Computed properties of CaYAu2Ge2 (P-3m1)

This crystal was derived from CaYCu2Ge2 (P-3m1) by replacing Cu by Au.

Method
We optimised the atoms and lattice with plane-wave PBEsol, keeping the symmetry. For comparison we relaxed it with the hybrid HSE06, the machine-learned potential PET-OMat-S and r2SCAN.

Computing times, on virtual CPUs of a shared AMD EPYC server
Method | k-points | One run
PBEsol | 9×9×5 | 26 s on 1 CPU
r2SCAN | 9×9×5 | 27 s on 1 CPU
HSEsol | 7×7×4 | 59 s on 4 CPUs
HSE06 | 7×7×4 | 36 s on 4 CPUs
PET-OMat-S | n/a | under 1 s on 1 CPU
One run is the wall time to compute the 6-atom cell from scratch, at fixed geometry with those k-points, plus any analysis of its bands, orbitals and charges, which differs between methods.

A machine-learned potential finds that this structure, once disturbed, distorts and gains at least 14 meV per atom. HSE06 tends to make a metal's bands too wide and its moments too large, so a GGA is often nearer to measurement. The density of states is a broadened average over interpolated bands, and can be 20% or more from the value at the Fermi level itself.

Structure
Trigonal, P-3m1 (No. 164), with a = 4.419 Å, c = 7.419 Å
Ca 1a (0, 0, 0)
Au 2d (1/3, 2/3, 0.257)
Ge 2d (2/3, 1/3, 0.271)
Y 1b (0, 0, 1/2)

Properties
Property | PBEsol | HSE06 | PET-OMat-S | r2SCAN
Formation energy (eV/atom) | −0.790 | −0.782 | −0.755 | −0.819
Volume per atom (Å³) | 20.91 | 21.69 | 22.17 | 21.82
Bulk modulus (GPa) | 75 | 72 | 67 | 69
Density of states at E_F (states/eV per atom) | 0.50 | 0.44 | n/a | 0.61
Shear modulus (GPa) | 41 | 39 | 33 | 30
Debye temperature from elasticity (K) | 260 | 254 | 234 | 224
Highest phonon at Γ (cm⁻¹) | 203 | 200 | 195 | 203

It has no band gap in PBEsol. It has none in HSEsol or HSE06 either.

Stability
At 0 K, PBEsol finds it unstable, with imaginary vibration at the zone centre (down to 62i cm⁻¹).